Be2Zn3Se3Te2 (Cm)

This crystal was built from Mg2Zn3Se3Te2 (Cm; itself made from ZnSe by substitution) by replacing Mg by Be.

We optimised the atoms and lattice with plane-wave HSE06 in VASP, keeping the symmetry. We then ran TASK (GPAW) on the result. For comparison we relaxed it with r2SCAN (VASP) and the machine-learned potential PET-OMAD-S+D3(BJ).

Computing times, on virtual CPUs of a shared Intel Xeon server
Method | k-points | One run
HSE06 (VASP) | 3×3×3 | not given
r2SCAN (VASP) | 6×6×6 | not given
TASK (GPAW) | 6×6×6 | 20 min on 4 CPUs
PET-OMAD-S+D3(BJ) | n/a | under 1 s on 1 CPU
One run is the wall time to compute the 10-atom cell from scratch, at fixed geometry with those k-points, plus any analysis of its bands, orbitals and charges, which differs between methods. Semilocal runs correct the energies, forces and stresses of HSE06 (VASP) for a coarse k-mesh, and a single run's time leaves them out.

Spin-orbit coupling is left out of the properties listed below, though the crystal holds Te. TASK is a meta-GGA for band gaps, whose exchange depends strongly on the kinetic energy density, with LDA correlation. The HSE06 k-mesh is coarse, which can put its gap about 0.1 eV off.

Property | Method and value
Band gap (eV) | HSE06 gives 2.62, r2SCAN gives 2.22, TASK gives 3.04
Formation energy (eV/atom) | HSE06 gives −0.724, r2SCAN gives −0.704, PET-OMAD-S+D3(BJ) gives −0.496
Volume per atom (Å³) | HSE06 gives 22.63, r2SCAN gives 22.55, PET-OMAD-S+D3(BJ) gives 21.33
Bulk modulus (GPa) | PET-OMAD-S+D3(BJ) gives 65
Harmonic-mean electron mass (m_e) | r2SCAN gives 0.175

In HSE06 the gap is nearly direct; the conduction edge is mainly Zn s and Se s.

At 0 K, PET-OMAD-S+D3(BJ) finds no imaginary vibration in a supercell of 40 atoms.

The crystal is monoclinic (Cm). Its primitive cell in extended XYZ format, in Å:
10
Lattice="0 -4.0028 0 -6.6321 2.0014 -0.0197 -1.8341 2.0014 -8.5317" pbc="T T T"
Be -3.108 -2.001 -1.484
Be -5.386 2.001 -6.892
Zn -8.349 0 -8.428
Zn -6.087 0 -3.653
Zn -2.445 0 -5.17
Se -6.599 2.001 -5.01
Se -3.184 2.001 -6.407
Se -5.903 0 -8.001
Te -0.696 -2.001 -1.317
Te -3.606 0 -2.8